Relaxed structures: Co2NiGeSi2

In Co2NiGeSi2, every Ni atom was replaced by V, Pd or Pt. Each began in the structure of Co2NiGeSi2, and the atoms and the lattice relaxed within its symmetry.

Co2NiGeSi2 (P4/mmm), spin-polarized, unstable to distortion according to a learned potential, relaxed in r2SCAN (GPAW):
{"group": "P4/mmm", "cell": {"a": 2.758, "c": 8.869}, "sites": [["Co", "2g", 0, 0, 0.3116], ["Ge", "1d", 0.5, 0.5, 0.5], ["Ni", "1a", 0, 0, 0], ["Si", "2h", 0.5, 0.5, 0.1617]]}

Co2VGeSi2 (P4/mmm), spin-polarized, unstable to distortion according to a learned potential, relaxed in r2SCAN (GPAW):
{"group": "P4/mmm", "cell": {"a": 2.698, "c": 9.766}, "sites": [["Co", "2g", 0, 0, 0.3233], ["Ge", "1d", 0.5, 0.5, 0.5], ["Si", "2h", 0.5, 0.5, 0.185], ["V", "1a", 0, 0, 0]]}

Co2PdGeSi2 (P4/mmm), spin-polarized, unstable to distortion according to a learned potential, relaxed in r2SCAN (GPAW):
{"group": "P4/mmm", "cell": {"a": 2.77, "c": 9.606}, "sites": [["Co", "2g", 0, 0, 0.3276], ["Ge", "1d", 0.5, 0.5, 0.5], ["Pd", "1a", 0, 0, 0], ["Si", "2h", 0.5, 0.5, 0.1889]]}

Co2PtGeSi2 (P4/mmm), unstable to distortion according to a learned potential, relaxed in r2SCAN (GPAW):
{"group": "P4/mmm", "cell": {"a": 2.911, "c": 8.759}, "sites": [["Co", "2g", 0, 0, 0.3147], ["Ge", "1d", 0.5, 0.5, 0.5], ["Pt", "1a", 0, 0, 0], ["Si", "2h", 0.5, 0.5, 0.19]]}

Co2PtGeSi2 (P4/mmm), held on the lattice of Co2NiGeSi2, relaxed in PBEsol (VASP):
{"group": "P4/mmm", "cell": {"a": 2.757, "c": 8.797}, "sites": [["Co", "2g", 0, 0, 0.331], ["Ge", "1d", 0.5, 0.5, 0.5], ["Pt", "1a", 0, 0, 0], ["Si", "2h", 0.5, 0.5, 0.1917]]}

Co2PtGeSi2 (P4/mmm), held on the lattice of Co2NiGeSi2, relaxed in r2SCAN (GPAW):
{"group": "P4/mmm", "cell": {"a": 2.758, "c": 8.869}, "sites": [["Co", "2g", 0, 0, 0.3324], ["Ge", "1d", 0.5, 0.5, 0.5], ["Pt", "1a", 0, 0, 0], ["Si", "2h", 0.5, 0.5, 0.1926]]}
